Relaxed structures: NaLiGaH2

Films of NaLiGaH2 with (110) faces were cut to different thicknesses. Each has the bulk's composition, and bare surfaces. Indices refer to the conventional cell of the ordered crystal (I4mm). The in-plane lattice was held at the bulk's, and all atoms relaxed.

The (110) surface of NaLiGaH2 (I4mm), 4.3 Å film, relaxed in PBE (Quantum ESPRESSO):
10
Lattice="4.2601 0 0 -2.1301 7.1762 0 0 0 15.1301" pbc="T T F"
Na 0 2.188 6.309
H 2.13 2.892 6.351
Li 2.13 4.638 6.588
H 0 4.983 6.657
Ga 0 6.827 6.762
Ga 2.13 6.827 8.368
Li 0 4.638 8.542
H 2.13 4.983 8.473
Na 2.13 2.188 8.821
H 0 2.892 8.779

The (110) surface of NaLiGaH2 (I4mm), 6.4 Å film, relaxed in PBE (Quantum ESPRESSO):
15
Lattice="4.2601 0 0 -2.1301 7.1762 0 0 0 17.2601" pbc="T T F"
Na 0 2.127 6.193
H 2.13 3.044 6.192
Li 2.13 4.743 6.637
H 0 5.103 6.801
Ga 0 6.874 6.998
Na 2.13 2.3 8.63
H 0 2.649 8.63
Li 0 4.482 8.63
H 2.13 4.72 8.63
Ga 2.13 6.653 8.63
Ga 0 6.874 10.262
H 0 5.103 10.459
Li 2.13 4.743 10.623
Na 0 2.127 11.067
H 2.13 3.044 11.068

The (110) surface of NaLiGaH2 (I4mm), 8.5 Å film, relaxed in PBE (Quantum ESPRESSO):
20
Lattice="4.2601 0 0 -2.1301 7.1762 0 0 0 19.3902" pbc="T T F"
Na 0 2.238 6.189
H 2.13 3.152 6.167
Li 2.13 4.828 6.747
H 0 5.131 6.922
Ga 0 6.91 7.145
Na 2.13 2.275 8.529
H 0 2.687 8.535
Li 0 4.485 8.699
H 2.13 4.724 8.793
Ga 2.13 6.629 8.84
Ga 0 6.629 10.55
H 0 4.724 10.597
Li 2.13 4.485 10.691
Na 0 2.275 10.861
H 2.13 2.687 10.855
Ga 2.13 6.91 12.245
H 2.13 5.131 12.468
Li 0 4.828 12.644
Na 2.13 2.238 13.201
H 0 3.152 13.223
